Relaxed structures: GdGaAl2O6

In GdGaAl2O6, every Gd atom was replaced by Sc or Lu. Each began in the structure of GdGaAl2O6, and the atoms and the lattice relaxed within its symmetry.

GdGaAl2O6 (Cm), spin-polarized, relaxed in PBEsol (VASP):
{"group": "Cm", "cell": {"a": 12.527, "b": 3.175, "c": 5.923, "beta": 100.38}, "sites": [["Al", "2a", 0.0876, 0, 0.803], ["Al", "2a", 0.3986, 0.5, 0.1885], ["Ga", "2a", 0.3523, 0, 0.6851], ["Gd", "2a", 0.1452, 0.5, 0.3412], ["O", "2a", 0.0184, 0.5, 0.7256], ["O", "2a", 0.154, 0, 0.0881], ["O", "2a", 0.1862, 0, 0.6192], ["O", "2a", 0.3359, 0.5, 0.4396], ["O", "2a", 0.3566, 0.5, 0.8845], ["O", "2a", 0.4651, 0, 0.2251]]}

ScGaAl2O6 (Cm), relaxed in PBEsol (VASP):
{"group": "Cm", "cell": {"a": 12.358, "b": 3.06, "c": 5.785, "beta": 102.86}, "sites": [["Al", "2a", 0.0922, 0, 0.7947], ["Al", "2a", 0.4129, 0.5, 0.21], ["Ga", "2a", 0.1539, 0.5, 0.3095], ["O", "2a", 0.0172, 0.5, 0.7513], ["O", "2a", 0.1553, 0, 0.1018], ["O", "2a", 0.1674, 0, 0.5619], ["O", "2a", 0.3254, 0.5, 0.4182], ["O", "2a", 0.341, 0.5, 0.9109], ["O", "2a", 0.4896, 0, 0.2571], ["Sc", "2a", 0.345, 0, 0.6847]]}

LuGaAl2O6 (Cm), relaxed in PBEsol (VASP):
{"group": "Cm", "cell": {"a": 12.49, "b": 3.125, "c": 5.877, "beta": 102.33}, "sites": [["Al", "2a", 0.0969, 0, 0.7996], ["Al", "2a", 0.4131, 0.5, 0.208], ["Ga", "2a", 0.1507, 0.5, 0.3075], ["Lu", "2a", 0.3483, 0, 0.6792], ["O", "2a", 0.0261, 0.5, 0.7593], ["O", "2a", 0.1507, 0, 0.1058], ["O", "2a", 0.1646, 0, 0.5576], ["O", "2a", 0.3217, 0.5, 0.4038], ["O", "2a", 0.3407, 0.5, 0.9185], ["O", "2a", 0.4871, 0, 0.2607]]}

ScGaAl2O6 (Cm), held on the lattice of GdGaAl2O6, relaxed in PBEsol (VASP):
{"group": "Cm", "cell": {"a": 12.527, "b": 3.175, "c": 5.923, "beta": 100.38}, "sites": [["Al", "2a", 0.0895, 0, 0.8], ["Al", "2a", 0.4143, 0.5, 0.2034], ["Ga", "2a", 0.1525, 0.5, 0.3121], ["O", "2a", 0.0192, 0.5, 0.7554], ["O", "2a", 0.1485, 0, 0.1042], ["O", "2a", 0.1687, 0, 0.5678], ["O", "2a", 0.3238, 0.5, 0.413], ["O", "2a", 0.3507, 0.5, 0.9058], ["O", "2a", 0.4869, 0, 0.2588], ["Sc", "2a", 0.346, 0, 0.6794]]}
